Relaxed structures: Ba10N5ClBr4

In Ba10N5ClBr4, every N atom was replaced by P or As. Each began in the structure of Ba10N5ClBr4, and the atoms and the lattice relaxed within its symmetry.

Ba10N5ClBr4 (R-3m), relaxed in PBEsol (Quantum ESPRESSO):
{"group": "R-3m", "cell": {"a": 4.085, "c": 116.748}, "sites": [["Ba", "6c", 0, 0, 0.0447], ["Ba", "6c", 0, 0, 0.1541], ["Ba", "6c", 0, 0, 0.2464], ["Ba", "6c", 0, 0, 0.353], ["Ba", "6c", 0, 0, 0.4453], ["Br", "6c", 0, 0, 0.2003], ["Br", "6c", 0, 0, 0.3991], ["Cl", "3a", 0, 0, 0], ["N", "3b", 0, 0, 0.5], ["N", "6c", 0, 0, 0.0994], ["N", "6c", 0, 0, 0.3012]]}
